Relaxed structures: Hf

Films of Hf with (10-10) faces were cut to different thicknesses. Each has the bulk's composition, and bare surfaces. The in-plane lattice was held at the bulk's, and all atoms relaxed.

The (10-10) surface of Hf (P63/mmc), 5.5 Å film, relaxed in PBE (CP2K):
4
Lattice="3.21 0 0 0 5.1179 0 0 0 16.6421" pbc="T T F"
Hf 1.605 3.838 6.596
Hf 0 1.279 7.537
Hf 0 3.838 9.105
Hf 1.605 1.279 10.046

The (10-10) surface of Hf (P63/mmc), 8.2 Å film, relaxed in PBE (CP2K):
6
Lattice="3.21 0 0 0 5.1179 0 0 0 19.3737" pbc="T T F"
Hf 1.605 3.838 6.549
Hf 0 1.279 7.455
Hf 0 3.838 9.195
Hf 1.605 1.279 10.179
Hf 1.605 3.838 11.919
Hf 0 1.279 12.825

The (10-10) surface of Hf (P63/mmc), 10.9 Å film, relaxed in PBEsol (VASP):
8
Lattice="3.1567 0 0 0 4.9894 0 0 0 22.1053" pbc="T T F"
Hf 1.578 3.742 6.599
Hf 0 1.247 7.46
Hf 0 3.742 9.207
Hf 1.578 1.247 10.158
Hf 1.578 3.742 11.947
Hf 0 1.247 12.899
Hf 0 3.742 14.645
Hf 1.578 1.247 15.506

The (10-10) surface of Hf (P63/mmc), 10.9 Å film, relaxed in PBE (CP2K):
8
Lattice="3.21 0 0 0 5.1179 0 0 0 22.1053" pbc="T T F"
Hf 1.605 3.838 6.522
Hf 0 1.279 7.42
Hf 0 3.838 9.163
Hf 1.605 1.279 10.136
Hf 1.605 3.838 11.97
Hf 0 1.279 12.942
Hf 0 3.838 14.685
Hf 1.605 1.279 15.583

The (10-10) surface of Hf (P63/mmc), 13.7 Å film, relaxed in PBE (CP2K):
10
Lattice="3.21 0 0 0 5.1179 0 0 0 24.8369" pbc="T T F"
Hf 1.605 3.838 6.505
Hf 0 1.279 7.399
Hf 0 3.838 9.133
Hf 1.605 1.279 10.103
Hf 1.605 3.838 11.949
Hf 0 1.279 12.888
Hf 0 3.838 14.734
Hf 1.605 1.279 15.704
Hf 1.605 3.838 17.438
Hf 0 1.279 18.332
